Relaxed structures: Ni4ZnO5

Films of Ni4ZnO5 with (001) faces were cut to different thicknesses. Each has the bulk's composition, and bare surfaces. Indices refer to the conventional cell of the ordered crystal (Immm). On the cubic axes of the simpler crystal in which Ni and Zn aren't told apart, (001) is of the type {110}. The in-plane lattice was held at the bulk's, and all atoms relaxed.

Ni4ZnO5 (Immm), spin-polarized, not the ground state, relaxed in r2SCAN:
{"group": "Immm", "cell": {"a": 2.974, "b": 4.197, "c": 14.859}, "sites": [["Ni", "4i", 0, 0, 0.2003], ["Ni", "4i", 0, 0, 0.3992], ["O", "2d", 0, 0.5, 0], ["O", "4j", 0, 0.5, 0.1992], ["O", "4j", 0, 0.5, 0.3976], ["Zn", "2a", 0, 0, 0]]}

The (001) surface of Ni4ZnO5 (Immm), 7.3 Å film, spin-polarized, not the ground state, relaxed in r2SCAN:
10
Lattice="4.1974 0 0 0 2.9741 0 0 0 18.8918" pbc="T T F"
O 0 1.487 6.57
Ni 2.099 1.487 6.557
Ni 0 0 7.896
O 2.099 0 7.894
O 0 1.487 9.446
Zn 2.099 1.487 9.446
Ni 0 0 10.996
O 2.099 0 10.997
O 0 1.487 12.322
Ni 2.099 1.487 12.335

The (001) surface of Ni4ZnO5 (Immm), 7.3 Å film, spin-polarized, not the ground state, relaxed in PBEsol (doubtful):
10
Lattice="4.1819 0 0 0 2.934 0 0 0 18.8918" pbc="T T F"
Ni 2.091 1.467 6.59
O 0 1.467 6.684
Ni 0 0 7.923
O 2.091 0 7.947
O 0 1.467 9.446
Zn 2.091 1.467 9.446
O 2.091 0 10.944
Ni 0 0 10.969
O 0 1.467 12.208
Ni 2.091 1.467 12.302

The (001) surface of Ni4ZnO5 (Immm), 14.6 Å film, spin-polarized, not the ground state, relaxed in r2SCAN:
20
Lattice="4.1974 0 0 0 2.9741 0 0 0 26.1978" pbc="T T F"
O 0 1.487 6.489
Ni 2.099 1.487 6.49
Ni 0 0 7.815
O 2.099 0 7.812
O 0 1.487 9.41
Zn 2.099 1.487 9.415
Ni 0 0 10.87
O 2.099 0 10.894
O 0 1.487 12.356
Ni 2.099 1.487 12.368
Ni 0 0 13.83
O 2.099 0 13.842
O 0 1.487 15.304
Ni 2.099 1.487 15.328
Zn 0 0 16.782
O 2.099 0 16.787
O 0 1.487 18.386
Ni 2.099 1.487 18.383
Ni 0 0 19.708
O 2.099 0 19.709

The (001) surface of Ni4ZnO5 (Immm), 14.6 Å film, spin-polarized, not the ground state, relaxed in PBEsol (doubtful):
20
Lattice="4.1819 0 0 0 2.934 0 0 0 26.1978" pbc="T T F"
O 0 1.467 6.641
Ni 2.091 1.467 6.559
Ni 0 0 7.872
O 2.091 0 7.904
O 0 1.467 9.345
Zn 2.091 1.467 9.446
Ni 0 0 10.889
O 2.091 0 10.932
O 0 1.467 12.333
Ni 2.091 1.467 12.385
Ni 0 0 13.813
O 2.091 0 13.865
O 0 1.467 15.266
Ni 2.091 1.467 15.308
Zn 0 0 16.752
O 2.091 0 16.853
O 0 1.467 18.294
Ni 2.091 1.467 18.326
Ni 0 0 19.639
O 2.091 0 19.556

The (001) surface of Ni4ZnO5 (Immm), 21.9 Å film, spin-polarized, not the ground state, relaxed in r2SCAN:
30
Lattice="4.1974 0 0 0 2.9741 0 0 0 33.5039" pbc="T T F"
O 0 1.487 6.427
Ni 2.099 1.487 6.428
Ni 0 0 7.753
O 2.099 0 7.751
O 0 1.487 9.348
Zn 2.099 1.487 9.353
Ni 0 0 10.809
O 2.099 0 10.834
O 0 1.487 12.29
Ni 2.099 1.487 12.304
Ni 0 0 13.773
O 2.099 0 13.788
O 0 1.487 15.232
Ni 2.099 1.487 15.255
Zn 0 0 16.752
O 2.099 0 16.752
Ni 2.099 1.487 18.249
O 0 1.487 18.272
Ni 0 0 19.731
O 2.099 0 19.716
O 0 1.487 21.214
Ni 2.099 1.487 21.2
Ni 0 0 22.695
O 2.099 0 22.67
O 0 1.487 24.156
Zn 2.099 1.487 24.151
Ni 0 0 25.751
O 2.099 0 25.753
O 0 1.487 27.076
Ni 2.099 1.487 27.076

The (001) surface of Ni4ZnO5 (Immm), 21.9 Å film, spin-polarized, not the ground state, relaxed in PBEsol (doubtful):
30
Lattice="4.1819 0 0 0 2.934 0 0 0 33.5039" pbc="T T F"
O 0 1.467 6.64
Ni 2.091 1.467 6.559
Ni 0 0 7.871
O 2.091 0 7.908
O 0 1.467 9.352
Zn 2.091 1.467 9.445
Ni 0 0 10.886
O 2.091 0 10.942
O 0 1.467 12.334
Ni 2.091 1.467 12.384
Ni 0 0 13.804
O 2.091 0 13.861
O 0 1.467 15.247
Ni 2.091 1.467 15.277
Zn 0 0 16.752
O 2.091 0 16.752
Ni 2.091 1.467 18.227
O 0 1.467 18.257
O 2.091 0 19.642
Ni 0 0 19.7
Ni 2.091 1.467 21.12
O 0 1.467 21.17
Ni 0 0 22.618
O 2.091 0 22.562
Zn 2.091 1.467 24.059
O 0 1.467 24.152
Ni 0 0 25.633
O 2.091 0 25.596
O 0 1.467 26.864
Ni 2.091 1.467 26.945
